Relaxed structures from a DFT study of Ta on Zr's site in ZrO2 (Pca21)

They can include metastable forms and reference structures, such as a clean host or a free molecule. Learned potentials proposed many of the starting structures, and made any amorphous part.

A periodic cell (O64TaZr31, charge +1), relaxed in r2SCAN:
96
Lattice="10.5722 0 0 5.2861 -10.1442 0 5.2861 0 -10.1948" pbc="T T T"
Zr 16.025 -8.966 -10.193
Zr 13.382 -6.253 -10.187
Zr 18.641 -6.262 -10.171
Zr 10.741 -3.899 -10.193
Zr 8.109 -1.204 -10.184
O 19.998 -9.905 -8.962
O 6.705 -0.155 -8.952
O 14.658 -9.965 -8.911
O 12.002 -5.261 -8.909
O 17.286 -5.252 -8.918
O 9.362 -4.889 -8.911
O 14.639 -4.886 -8.917
O 12.029 -0.171 -8.91
O 11.238 -7.979 -8.472
O 16.561 -7.944 -8.377
O 13.911 -7.261 -8.364
O 6.002 -2.874 -8.379
O 11.285 -2.877 -8.377
O 8.64 -2.183 -8.367
O 13.928 -2.159 -8.375
O 8.623 -7.243 -8.346
Zr 13.064 -8.966 -7.657
Zr 5.135 -1.183 -7.654
Zr 18.335 -8.941 -7.632
Zr 10.414 -6.256 -7.648
Zr 15.693 -6.252 -7.639
Zr 7.771 -3.886 -7.644
Zr 13.054 -3.877 -7.648
Zr 10.428 -1.183 -7.637
O 9.143 -9.961 -6.385
O 14.427 -9.953 -6.365
O 6.501 -5.255 -6.367
O 11.787 -5.251 -6.368
O 9.149 -4.889 -6.37
O 14.425 -4.884 -6.364
O 6.506 -0.182 -6.383
O 11.785 -0.178 -6.352
O 12.485 -7.936 -5.869
O 7.212 -7.951 -5.814
O 9.857 -7.269 -5.833
O 15.143 -7.264 -5.817
O 7.221 -2.883 -5.822
O 12.504 -2.875 -5.83
O 4.579 -2.184 -5.831
O 9.863 -2.187 -5.82
Zr 10.733 -8.963 -5.106
Zr 16.015 -8.957 -5.085
Zr 8.091 -6.254 -5.101
Zr 13.372 -6.256 -5.102
Zr 5.444 -3.882 -5.101
Zr 10.735 -3.887 -5.098
Zr 8.089 -1.186 -5.101
Zr 13.377 -1.186 -5.1
O 9.353 -9.954 -3.822
O 14.637 -9.963 -3.81
O 6.707 -5.265 -3.817
O 12.004 -5.258 -3.816
O 9.356 -4.889 -3.818
O 14.646 -4.888 -3.817
O 6.71 -0.184 -3.827
O 12.007 -0.193 -3.793
O 6.003 -7.956 -3.259
O 11.293 -7.949 -3.286
O 8.634 -7.265 -3.265
O 13.938 -7.267 -3.264
O 6.002 -2.886 -3.272
O 11.29 -2.886 -3.273
O 3.361 -2.2 -3.28
O 8.64 -2.188 -3.263
Zr 13.052 -8.957 -2.554
Zr 5.137 -6.251 -2.572
Zr 10.412 -6.256 -2.551
Zr 5.126 -1.19 -2.558
Zr 10.408 -1.194 -2.558
Zr 7.774 -8.958 -2.549
Zr 7.77 -3.892 -2.55
Zr 13.062 -3.896 -2.548
O 9.132 -9.979 -1.269
O 6.505 -5.289 -1.262
O 11.782 -5.258 -1.263
O 3.863 -4.952 -1.262
O 9.146 -4.889 -1.265
O 6.516 -0.191 -1.273
O 14.478 -9.905 -1.237
O 1.158 -0.136 -1.232
O 7.178 -8.003 -0.659
O 12.506 -7.947 -0.729
O 4.615 -7.372 -0.67
O 9.838 -7.285 -0.732
O 1.931 -2.872 -0.738
O 7.227 -2.889 -0.719
O 4.577 -2.212 -0.734
O 9.861 -2.184 -0.733
Ta 5.468 -8.969 -0.012
Zr 10.73 -3.884 -0.005
Zr 8.099 -1.185 -0.008

A periodic cell (O64TaZr31, charge -1, atomic moments summing to 1.5 μB), relaxed in r2SCAN:
96
Lattice="10.5722 0 0 5.2861 -10.1442 0 5.2861 0 -10.1948" pbc="T T T"
Ta 10.788 -9.001 -10.19
Zr 18.687 -6.277 -10.191
Zr 10.736 -3.881 -10.189
Zr 16.028 -3.898 -10.193
Zr 8.095 -1.181 -10.192
O 14.625 -9.956 -8.92
O 19.885 -9.909 -8.901
O 11.999 -5.259 -8.911
O 17.28 -5.265 -8.914
O 9.363 -4.883 -8.906
O 14.636 -4.884 -8.914
O 6.684 -0.235 -8.874
O 11.978 -0.2 -8.921
O 16.561 -7.957 -8.383
O 11.288 -7.948 -8.431
O 13.925 -7.268 -8.385
O 5.983 -2.894 -8.359
O 11.281 -2.884 -8.359
O 8.637 -2.196 -8.355
O 13.927 -2.185 -8.378
O 8.624 -7.237 -8.341
Zr 13.037 -8.959 -7.659
Zr 18.337 -8.968 -7.658
Zr 15.695 -6.255 -7.659
Zr 5.114 -1.167 -7.661
Zr 10.404 -1.181 -7.651
Zr 10.413 -6.267 -7.645
Zr 7.76 -3.896 -7.647
Zr 13.054 -3.883 -7.649
O 9.141 -9.958 -6.357
O 14.426 -9.956 -6.374
O 6.494 -5.263 -6.362
O 11.789 -5.253 -6.364
O 9.142 -4.88 -6.357
O 14.429 -4.883 -6.364
O 11.788 -0.193 -6.368
O 6.494 -0.188 -6.35
O 7.22 -7.95 -5.835
O 12.489 -7.939 -5.848
O 9.865 -7.265 -5.822
O 15.137 -7.266 -5.846
O 7.224 -2.886 -5.813
O 12.51 -2.88 -5.82
O 4.576 -2.192 -5.816
O 9.869 -2.184 -5.819
Zr 10.732 -8.962 -5.087
Zr 16.024 -8.953 -5.115
Zr 8.087 -6.257 -5.094
Zr 13.379 -6.255 -5.102
Zr 5.448 -3.887 -5.091
Zr 10.732 -3.885 -5.096
Zr 8.093 -1.181 -5.102
Zr 13.38 -1.182 -5.091
O 9.36 -9.965 -3.816
O 14.649 -9.952 -3.824
O 12.004 -5.256 -3.819
O 6.726 -5.244 -3.812
O 9.364 -4.884 -3.815
O 14.646 -4.89 -3.808
O 6.722 -0.184 -3.813
O 11.992 -0.178 -3.814
O 11.29 -7.951 -3.274
O 6.005 -7.918 -3.337
O 8.651 -7.269 -3.286
O 13.923 -7.274 -3.293
O 5.999 -2.872 -3.27
O 11.29 -2.876 -3.27
O 3.357 -2.195 -3.267
O 8.647 -2.188 -3.276
Zr 10.412 -6.258 -2.551
Zr 13.072 -8.966 -2.546
Zr 7.74 -8.948 -2.535
Zr 5.124 -6.276 -2.522
Zr 7.774 -3.878 -2.547
Zr 13.055 -3.894 -2.541
Zr 5.128 -1.175 -2.547
Zr 10.422 -1.166 -2.541
O 9.163 -9.952 -1.271
O 14.448 -9.958 -1.27
O 11.791 -5.269 -1.274
O 6.504 -5.244 -1.265
O 3.868 -4.886 -1.259
O 9.149 -4.886 -1.271
O 6.518 -0.191 -1.271
O 1.28 -0.262 -1.246
O 7.215 -7.938 -0.762
O 12.497 -7.962 -0.723
O 4.56 -7.28 -0.727
O 9.857 -7.268 -0.735
O 1.947 -2.907 -0.706
O 7.22 -2.874 -0.721
O 4.578 -2.189 -0.721
O 9.864 -2.204 -0.732
Zr 10.73 -8.965 -0.012
Zr 8.082 -6.255 -0.009
Zr 8.11 -1.172 -0.005

A periodic cell (O64TaZr31, atomic moments summing to 0.8 μB), relaxed in r2SCAN:
96
Lattice="10.5722 0 0 5.2861 -10.1442 0 5.2861 0 -10.1948" pbc="T T T"
Zr 13.372 -6.26 -10.189
Zr 18.666 -6.275 -10.178
Zr 10.739 -3.897 -10.192
Zr 8.099 -1.198 -10.19
O 19.954 -9.919 -8.957
O 14.649 -9.962 -8.916
O 12.005 -5.25 -8.908
O 17.283 -5.254 -8.915
O 9.36 -4.881 -8.905
O 14.64 -4.883 -8.915
O 6.706 -0.155 -8.931
O 12.009 -0.184 -8.913
O 11.28 -7.934 -8.467
O 16.565 -7.947 -8.382
O 13.929 -7.257 -8.368
O 6 -2.869 -8.376
O 11.284 -2.875 -8.374
O 8.637 -2.185 -8.358
O 13.926 -2.167 -8.372
O 8.622 -7.238 -8.341
Zr 18.343 -8.953 -7.652
Zr 13.052 -8.95 -7.66
Zr 5.127 -1.17 -7.665
Zr 10.415 -6.267 -7.649
Zr 15.699 -6.254 -7.647
Zr 7.767 -3.89 -7.642
Zr 13.055 -3.876 -7.647
Zr 10.417 -1.178 -7.642
O 9.143 -9.958 -6.377
O 14.426 -9.949 -6.37
O 6.498 -5.255 -6.362
O 11.787 -5.249 -6.365
O 9.145 -4.88 -6.357
O 14.428 -4.88 -6.364
O 6.503 -0.188 -6.371
O 11.788 -0.185 -6.357
O 12.481 -7.934 -5.861
O 7.216 -7.951 -5.832
O 9.859 -7.265 -5.822
O 15.138 -7.262 -5.83
O 7.22 -2.881 -5.817
O 12.504 -2.875 -5.825
O 4.578 -2.184 -5.83
O 9.866 -2.184 -5.819
Zr 10.73 -8.964 -5.095
Zr 16.018 -8.952 -5.101
Zr 8.086 -6.257 -5.094
Zr 13.374 -6.25 -5.104
Zr 5.445 -3.879 -5.096
Zr 10.732 -3.885 -5.095
Zr 8.093 -1.18 -5.102
Zr 13.377 -1.182 -5.097
O 9.351 -9.959 -3.819
O 14.642 -9.958 -3.82
O 6.709 -5.256 -3.81
O 12.001 -5.258 -3.818
O 9.355 -4.891 -3.814
O 14.646 -4.891 -3.813
O 6.714 -0.184 -3.821
O 11.995 -0.184 -3.798
O 11.291 -7.952 -3.283
O 6.004 -7.93 -3.306
O 8.636 -7.272 -3.273
O 13.928 -7.268 -3.277
O 6 -2.88 -3.272
O 11.286 -2.882 -3.268
O 3.357 -2.201 -3.279
O 8.643 -2.19 -3.27
Zr 5.121 -1.185 -2.553
Zr 7.744 -8.955 -2.527
Zr 13.065 -8.962 -2.547
Zr 5.125 -6.263 -2.549
Zr 10.411 -6.262 -2.548
Zr 7.771 -3.884 -2.546
Zr 13.054 -3.896 -2.544
Zr 10.413 -1.178 -2.546
O 9.148 -9.973 -1.27
O 14.456 -9.941 -1.263
O 6.504 -5.283 -1.26
O 11.786 -5.268 -1.27
O 3.867 -4.924 -1.262
O 9.147 -4.891 -1.267
O 6.512 -0.196 -1.272
O 1.224 -0.235 -1.218
O 7.213 -7.995 -0.691
O 12.498 -7.958 -0.727
O 4.584 -7.331 -0.672
O 9.846 -7.28 -0.735
O 1.943 -2.901 -0.721
O 7.222 -2.888 -0.722
O 4.574 -2.209 -0.731
O 9.858 -2.201 -0.73
Ta 5.485 -8.974 -0.018
Zr 10.737 -8.967 -0.004
Zr 10.736 -3.894 -0.007
Zr 8.103 -1.181 -0.009

A periodic cell (O128TaZr63, charge +1), relaxed in r2SCAN:
192
Lattice="0 10.1442 10.1948 0 10.1442 -10.1948 -10.5722 10.1442 0" pbc="T T T"
O -1.145 10.383 -8.961
O -3.86 15.029 -8.912
O -6.503 15.402 -8.911
O -9.155 20.133 -8.95
O -7.224 18.103 -8.367
O -1.949 13.044 -8.347
Zr -0.151 8.957 -7.65
Zr -2.811 11.346 -7.632
Zr -5.455 14.031 -7.639
Zr -8.089 16.394 -7.644
O -1.426 10.327 -6.387
O -4.071 15.03 -6.363
O -6.714 15.403 -6.361
O -9.351 20.105 -6.383
O -8.658 22.494 -5.868
O -0.706 7.956 -5.83
O -3.359 12.336 -5.816
O -6 13.024 -5.812
O -0.714 13.015 -5.835
O -8.64 17.408 -5.823
O -3.351 17.405 -5.818
O -5.993 18.098 -5.821
Zr -2.482 8.962 -5.101
Zr -5.129 11.323 -5.093
Zr -7.769 14.032 -5.1
Zr -2.482 14.034 -5.097
Zr -10.411 16.405 -5.101
Zr -5.125 16.398 -5.094
Zr -7.763 19.101 -5.098
Zr -10.41 21.468 -5.102
O -1.212 5.259 -3.814
O -3.86 9.954 -3.814
O -6.505 10.332 -3.81
O -1.216 10.327 -3.825
O -9.151 15.024 -3.813
O -3.859 15.026 -3.815
O -6.504 15.396 -3.813
O -1.216 15.401 -3.816
O -9.144 20.101 -3.826
O -3.859 20.102 -3.816
O -6.5 20.47 -3.817
O -9.145 25.17 -3.82
O -1.931 7.945 -3.279
O -4.582 12.331 -3.267
O -7.231 13.027 -3.256
O -1.932 13.02 -3.277
O -9.859 17.402 -3.269
O -4.575 17.404 -3.269
O -7.216 18.092 -3.273
O -1.936 18.105 -3.258
O -9.858 22.479 -3.286
O -7.217 23.159 -3.281
Zr -0.147 3.895 -2.572
Zr -5.445 8.952 -2.552
Zr -0.162 8.957 -2.554
Zr -2.799 6.25 -2.54
Zr -8.084 11.329 -2.549
Zr -2.805 11.327 -2.548
Zr -5.445 14.032 -2.546
Zr -0.161 14.026 -2.55
Zr -8.085 16.402 -2.548
Zr -2.807 16.395 -2.549
Zr -5.444 19.104 -2.548
Zr -8.09 21.466 -2.549
O -1.42 5.19 -1.261
O -4.076 9.954 -1.266
O -6.735 10.311 -1.264
O -1.428 10.321 -1.269
O -9.353 14.997 -1.259
O -4.073 15.03 -1.262
O -6.712 15.399 -1.265
O -1.428 15.401 -1.267
O -9.356 20.094 -1.267
O -4.05 20.101 -1.268
O -6.707 20.473 -1.266
O -9.356 25.177 -1.269
O -0.668 2.77 -0.667
O -3.343 7.251 -0.717
O -5.99 7.95 -0.718
O -0.715 7.931 -0.735
O -8.68 12.283 -0.657
O -3.36 12.338 -0.724
O -6.024 13.006 -0.728
O -0.711 13.021 -0.725
O -8.635 17.392 -0.718
O -3.349 17.409 -0.719
O -5.993 18.097 -0.723
O -0.712 18.102 -0.728
O -8.64 22.477 -0.728
O -3.343 22.481 -0.722
O -5.994 23.166 -0.722
O -8.65 27.571 -0.744
Zr -2.505 3.884 0.024
Zr -5.124 6.251 -0.001
Zr -7.753 8.94 0.011
Zr -2.48 8.956 0.002
Ta -10.394 11.32 -0.009
Zr -5.121 11.323 0.001
Zr -7.762 14.035 0.007
Zr -2.479 14.03 0.002
Zr -10.407 16.393 0.003
Zr -5.124 16.402 0.003
Zr -7.765 19.1 0
Zr -2.476 19.104 -0.008
Zr -10.409 21.469 0
Zr -5.122 21.47 0.001
Zr -7.77 24.17 0
Zr -10.412 26.54 -0.007
O -1.21 5.252 1.284
O -3.855 9.956 1.283
O -6.497 10.329 1.284
O -1.212 10.326 1.282
O -9.145 15.021 1.286
O -3.855 15.034 1.284
O -6.504 15.392 1.278
O -1.215 15.413 1.284
O -9.14 20.1 1.286
O -3.831 20.116 1.284
O -6.492 20.471 1.282
O -9.146 25.179 1.279
O -9.903 12.309 1.724
O -4.578 7.259 1.828
O -1.931 7.952 1.828
O -4.579 12.336 1.823
O -7.233 13.027 1.832
O -1.933 13.028 1.829
O -9.863 17.403 1.823
O -4.572 17.41 1.825
O -7.215 18.095 1.826
O -1.932 18.131 1.824
O -9.863 22.479 1.828
O -4.582 22.483 1.825
O -7.224 23.17 1.83
O -9.854 27.56 1.814
Zr -0.161 3.887 2.548
Zr -8.076 11.322 2.541
Zr -2.801 11.328 2.547
Zr -0.161 14.032 2.547
Zr -8.09 16.403 2.549
Zr -2.802 16.408 2.547
Zr -2.802 6.26 2.554
Zr -5.437 8.959 2.551
Zr -0.158 8.959 2.552
Zr -5.441 14.034 2.554
Zr -5.443 19.104 2.554
Zr -8.091 21.472 2.552
O -1.423 5.253 3.827
O -4.069 9.96 3.832
O -6.714 10.332 3.827
O -1.426 10.333 3.835
O -9.358 15.029 3.828
O -4.067 15.034 3.831
O -6.714 15.401 3.83
O -1.427 15.403 3.832
O -9.357 20.1 3.843
O -4.072 20.105 3.833
O -6.715 20.472 3.833
O -9.356 25.175 3.83
O -0.711 7.954 4.379
O -3.35 12.336 4.376
O -5.997 13.023 4.373
O -0.705 13.027 4.384
O -8.638 17.405 4.373
O -3.351 17.411 4.37
O -5.995 18.098 4.378
O -8.639 22.475 4.384
Zr -2.484 8.96 5.097
Zr -5.123 11.329 5.1
Zr -7.768 14.03 5.093
Zr -2.481 14.032 5.097
Zr -10.412 16.396 5.093
Zr -5.122 16.401 5.1
Zr -7.767 19.099 5.099
Zr -10.411 21.471 5.102
O -1.217 10.328 6.389
O -3.852 15.029 6.383
O -6.501 15.399 6.377
O -9.139 20.092 6.407
O -4.567 12.336 6.927
O -1.92 13.027 6.942
O -9.862 17.403 6.919
O -4.57 17.4 6.93
O -7.214 18.091 6.922
O -9.856 22.476 6.935
Zr -0.167 8.945 7.638
Zr -2.804 11.331 7.644
Zr -5.45 14.031 7.645
Zr -8.088 16.391 7.638
O -4.074 15.026 8.931
O -6.717 15.4 8.93
O -1.38 10.38 8.959
O -9.421 20.158 8.965

A periodic cell (O128TaZr63, charge -1, atomic moments summing to 1.6 μB), relaxed in r2SCAN:
192
Lattice="0 10.1442 10.1948 0 10.1442 -10.1948 -10.5722 10.1442 0" pbc="T T T"
O -1.253 10.38 -8.909
O -3.865 15.032 -8.917
O -6.504 15.401 -8.919
O -9.178 20.056 -8.885
O -7.221 18.092 -8.36
O -1.948 13.049 -8.339
Zr -0.173 8.977 -7.668
Zr -2.805 11.322 -7.655
Zr -5.449 14.032 -7.652
Zr -8.099 16.399 -7.645
O -1.43 10.328 -6.357
O -4.073 15.029 -6.369
O -6.718 15.4 -6.367
O -9.361 20.1 -6.357
O -0.711 7.951 -5.822
O -3.353 12.335 -5.812
O -5.993 13.023 -5.826
O -0.705 13.025 -5.818
O -8.637 17.402 -5.815
O -3.352 17.407 -5.823
O -5.995 18.098 -5.821
O -8.648 22.485 -5.838
Zr -2.478 8.956 -5.099
Zr -5.125 11.327 -5.101
Zr -7.773 14.028 -5.096
Zr -2.48 14.031 -5.103
Zr -10.415 16.398 -5.093
Zr -5.124 16.399 -5.102
Zr -7.771 19.105 -5.105
Zr -10.411 21.469 -5.099
O -1.215 5.25 -3.81
O -3.857 9.957 -3.819
O -6.502 10.326 -3.824
O -1.214 10.328 -3.814
O -9.136 15.04 -3.816
O -3.854 15.032 -3.82
O -6.497 15.404 -3.82
O -1.213 15.403 -3.815
O -9.143 20.102 -3.814
O -3.858 20.102 -3.821
O -6.502 20.476 -3.822
O -9.145 25.175 -3.816
O -1.932 7.949 -3.27
O -4.574 12.334 -3.273
O -7.207 13.024 -3.284
O -1.932 13.023 -3.274
O -9.863 17.412 -3.272
O -4.576 17.409 -3.276
O -7.22 18.1 -3.275
O -1.932 18.099 -3.278
O -9.861 22.48 -3.274
O -7.223 23.167 -3.279
Zr -5.448 8.963 -2.554
Zr -2.803 11.327 -2.554
Zr -5.447 14.033 -2.555
Zr -0.163 14.032 -2.553
Zr -8.089 16.402 -2.553
Zr -5.447 19.105 -2.556
Zr -8.091 21.472 -2.552
Zr -0.164 3.858 -2.521
Zr -2.801 6.247 -2.549
Zr -0.161 8.958 -2.548
Zr -8.117 11.338 -2.538
Zr -2.801 16.406 -2.549
O -1.424 5.263 -1.259
O -4.065 9.955 -1.273
O -6.694 10.337 -1.274
O -1.428 10.33 -1.269
O -9.355 15.044 -1.27
O -4.069 15.032 -1.27
O -6.71 15.406 -1.275
O -1.429 15.398 -1.27
O -9.358 20.103 -1.27
O -4.068 20.099 -1.275
O -6.713 20.473 -1.273
O -9.358 25.166 -1.27
O -8.646 12.348 -0.763
O -0.717 2.862 -0.716
O -3.351 7.261 -0.725
O -5.995 7.951 -0.729
O -0.709 7.956 -0.721
O -3.353 12.334 -0.729
O -5.992 13.028 -0.73
O -0.711 13.023 -0.727
O -8.639 17.412 -0.725
O -3.354 17.412 -0.725
O -5.995 18.1 -0.726
O -0.712 18.084 -0.73
O -8.64 22.476 -0.726
O -3.363 22.469 -0.723
O -6 23.166 -0.731
O -8.627 27.528 -0.71
Zr -2.458 3.864 0.001
Zr -5.123 6.251 -0.005
Zr -7.765 8.966 -0.004
Zr -2.484 8.958 -0.004
Ta -10.358 11.296 0.008
Zr -5.129 11.328 -0.01
Zr -7.778 14.03 -0.01
Zr -2.484 14.031 -0.006
Zr -10.411 16.398 0
Zr -5.124 16.402 -0.005
Zr -7.768 19.104 -0.005
Zr -2.466 19.121 -0.006
Zr -10.413 21.471 -0.005
Zr -5.125 21.468 -0.007
Zr -7.768 24.175 -0.006
Zr -10.407 26.544 0.002
O -1.21 5.262 1.288
O -3.866 9.956 1.276
O -6.511 10.331 1.274
O -1.219 10.329 1.276
O -9.144 15.029 1.281
O -3.86 15.029 1.277
O -6.502 15.405 1.278
O -1.221 15.4 1.278
O -9.15 20.099 1.275
O -3.875 20.092 1.275
O -6.506 20.473 1.277
O -9.145 25.165 1.282
O -4.579 7.263 1.823
O -1.937 7.952 1.822
O -9.856 12.335 1.762
O -4.582 12.335 1.821
O -7.216 13.021 1.813
O -1.939 13.022 1.817
O -9.862 17.41 1.825
O -4.582 17.402 1.828
O -7.222 18.097 1.821
O -1.935 18.099 1.815
O -9.868 22.477 1.818
O -4.582 22.476 1.819
O -7.221 23.167 1.816
O -9.876 27.535 1.835
Zr -0.16 3.874 2.542
Zr -2.805 6.249 2.542
Zr -5.453 8.959 2.545
Zr -0.166 8.959 2.544
Zr -8.105 11.327 2.53
Zr -2.812 11.327 2.541
Zr -5.453 14.032 2.541
Zr -0.166 14.031 2.541
Zr -8.093 16.399 2.546
Zr -2.806 16.402 2.544
Zr -5.45 19.104 2.545
Zr -8.091 21.471 2.537
O -1.428 5.263 3.832
O -4.075 9.958 3.826
O -6.717 10.33 3.823
O -1.435 10.329 3.822
O -9.358 15.032 3.83
O -4.075 15.031 3.826
O -6.717 15.402 3.827
O -1.431 15.404 3.828
O -9.357 20.099 3.823
O -4.071 20.097 3.827
O -6.716 20.474 3.825
O -9.367 25.17 3.831
O -8.635 22.481 4.348
O -0.708 7.954 4.37
O -3.358 12.336 4.365
O -6 13.027 4.37
O -0.721 13.022 4.352
O -8.638 17.408 4.374
O -3.353 17.406 4.37
O -5.997 18.097 4.374
Zr -2.48 8.96 5.095
Zr -5.126 11.329 5.092
Zr -7.771 14.033 5.093
Zr -2.481 14.031 5.092
Zr -10.411 16.403 5.098
Zr -5.125 16.401 5.096
Zr -7.771 19.108 5.097
Zr -10.41 21.477 5.08
O -1.212 10.336 6.371
O -3.858 15.028 6.374
O -6.502 15.402 6.375
O -9.156 20.107 6.378
O -4.58 12.335 6.918
O -1.939 13.017 6.908
O -9.863 17.412 6.925
O -4.575 17.405 6.921
O -7.222 18.098 6.921
O -9.849 22.511 6.852
Zr -2.792 11.323 7.648
Zr -5.446 14.031 7.641
Zr -8.094 16.403 7.649
Zr -0.158 8.98 7.658
O -1.412 10.333 8.925
O -4.071 15.027 8.919
O -6.712 15.398 8.923
O -9.305 20.041 8.951

A periodic cell (O128TaZr63, atomic moments summing to 0.8 μB), relaxed in r2SCAN:
192
Lattice="0 10.1442 10.1948 0 10.1442 -10.1948 -10.5722 10.1442 0" pbc="T T T"
O -1.194 10.369 -8.957
O -3.861 15.027 -8.915
O -6.504 15.401 -8.913
O -9.16 20.133 -8.937
O -7.227 18.103 -8.362
O -1.949 13.042 -8.34
Zr -0.162 8.971 -7.662
Zr -2.805 11.331 -7.649
Zr -5.451 14.03 -7.645
Zr -8.093 16.397 -7.645
O -1.427 10.325 -6.379
O -4.073 15.029 -6.365
O -6.719 15.398 -6.362
O -9.356 20.1 -6.378
O -8.654 22.489 -5.852
O -0.708 7.954 -5.829
O -3.355 12.331 -5.819
O -5.998 13.023 -5.817
O -0.708 13.02 -5.823
O -8.639 17.404 -5.819
O -3.353 17.406 -5.819
O -5.994 18.096 -5.82
Zr -2.481 8.957 -5.103
Zr -5.128 11.324 -5.098
Zr -7.775 14.025 -5.091
Zr -2.482 14.03 -5.102
Zr -10.413 16.403 -5.097
Zr -5.125 16.396 -5.097
Zr -7.766 19.102 -5.104
Zr -10.411 21.468 -5.103
O -1.209 5.25 -3.81
O -3.86 9.953 -3.818
O -6.507 10.327 -3.818
O -1.216 10.324 -3.824
O -9.147 15.032 -3.81
O -3.857 15.026 -3.815
O -6.501 15.395 -3.814
O -1.216 15.4 -3.815
O -9.144 20.098 -3.823
O -3.858 20.101 -3.817
O -6.501 20.47 -3.819
O -9.145 25.171 -3.817
O -1.933 7.944 -3.277
O -4.579 12.329 -3.27
O -7.225 13.017 -3.264
O -1.934 13.02 -3.276
O -9.862 17.404 -3.269
O -4.576 17.403 -3.272
O -7.219 18.092 -3.275
O -1.933 18.102 -3.267
O -9.861 22.475 -3.279
O -7.22 23.163 -3.28
Zr -5.449 8.959 -2.553
Zr -0.163 8.953 -2.552
Zr -2.805 11.324 -2.553
Zr -0.162 14.027 -2.553
Zr -5.446 19.1 -2.553
Zr -8.089 21.468 -2.552
Zr -0.159 3.879 -2.545
Zr -2.799 6.246 -2.543
Zr -8.111 11.328 -2.535
Zr -5.45 14.026 -2.547
Zr -8.088 16.397 -2.548
Zr -2.803 16.399 -2.548
O -1.418 5.224 -1.259
O -4.069 9.952 -1.269
O -6.711 10.323 -1.269
O -1.427 10.323 -1.272
O -9.356 15.004 -1.259
O -4.072 15.026 -1.266
O -6.713 15.397 -1.266
O -1.427 15.397 -1.267
O -9.356 20.096 -1.27
O -4.06 20.096 -1.273
O -6.71 20.47 -1.27
O -9.358 25.166 -1.269
O -0.701 2.815 -0.669
O -3.346 7.253 -0.72
O -5.993 7.947 -0.726
O -0.711 7.941 -0.726
O -8.648 12.29 -0.692
O -3.355 12.333 -0.726
O -6.007 13.015 -0.723
O -0.711 13.02 -0.725
O -8.637 17.398 -0.723
O -3.352 17.408 -0.722
O -5.995 18.094 -0.726
O -0.712 18.091 -0.728
O -8.639 22.474 -0.727
O -3.352 22.47 -0.72
O -5.997 23.163 -0.725
O -8.631 27.536 -0.721
Zr -2.476 3.87 0.015
Zr -5.123 6.248 -0.002
Zr -7.759 8.95 -0.002
Zr -2.481 8.954 -0.002
Ta -10.372 11.316 -0.01
Zr -5.125 11.323 -0.003
Zr -7.771 14.027 0.008
Zr -2.482 14.03 -0.001
Zr -10.408 16.391 0.003
Zr -5.123 16.398 -0.002
Zr -7.766 19.099 -0.002
Zr -2.471 19.11 -0.009
Zr -10.41 21.468 -0.003
Zr -5.121 21.467 -0.003
Zr -7.769 24.172 -0.002
Zr -10.407 26.543 -0.004
O -1.21 5.259 1.29
O -3.858 9.955 1.279
O -6.503 10.33 1.281
O -1.216 10.327 1.278
O -9.138 15.035 1.285
O -3.855 15.031 1.283
O -6.5 15.395 1.279
O -1.215 15.408 1.282
O -9.144 20.098 1.28
O -3.851 20.101 1.279
O -6.498 20.47 1.279
O -9.146 25.174 1.282
O -9.858 12.353 1.735
O -4.579 7.261 1.825
O -1.934 7.952 1.827
O -4.577 12.334 1.824
O -7.215 13.027 1.833
O -1.935 13.025 1.823
O -9.862 17.409 1.826
O -4.575 17.405 1.826
O -7.217 18.094 1.823
O -1.934 18.119 1.823
O -9.865 22.477 1.822
O -4.58 22.478 1.823
O -7.222 23.167 1.823
O -9.86 27.563 1.82
Zr -0.158 3.877 2.544
Zr -2.805 6.253 2.55
Zr -5.446 8.959 2.549
Zr -0.162 8.959 2.549
Zr -8.089 11.333 2.539
Zr -2.805 11.327 2.545
Zr -5.442 14.032 2.55
Zr -0.162 14.032 2.546
Zr -2.801 16.407 2.546
Zr -5.445 19.103 2.548
Zr -8.09 21.469 2.543
Zr -8.089 16.4 2.551
O -1.427 5.261 3.834
O -4.071 9.959 3.829
O -6.716 10.332 3.826
O -1.429 10.331 3.827
O -9.358 15.031 3.831
O -4.068 15.033 3.83
O -6.711 15.403 3.831
O -1.429 15.405 3.831
O -9.356 20.099 3.834
O -4.071 20.1 3.829
O -6.714 20.471 3.828
O -9.362 25.174 3.833
O -0.709 7.954 4.376
O -3.353 12.337 4.372
O -5.997 13.025 4.375
O -0.714 13.025 4.368
O -8.638 17.406 4.377
O -3.352 17.407 4.371
O -5.996 18.096 4.377
O -8.637 22.477 4.361
Zr -2.481 8.96 5.097
Zr -5.125 11.328 5.096
Zr -7.769 14.033 5.092
Zr -2.48 14.032 5.096
Zr -10.412 16.399 5.098
Zr -5.123 16.4 5.1
Zr -7.768 19.104 5.099
Zr -10.41 21.476 5.091
O -1.214 10.334 6.377
O -3.854 15.027 6.38
O -6.5 15.398 6.377
O -9.152 20.102 6.393
O -4.573 12.333 6.922
O -1.928 13.023 6.93
O -9.863 17.408 6.926
O -4.573 17.401 6.927
O -7.22 18.093 6.922
O -9.852 22.504 6.888
Zr -0.161 8.965 7.647
Zr -2.797 11.325 7.646
Zr -5.446 14.028 7.645
Zr -8.092 16.395 7.644
O -1.398 10.349 8.932
O -4.071 15.025 8.926
O -6.713 15.395 8.926
O -9.349 20.064 8.97
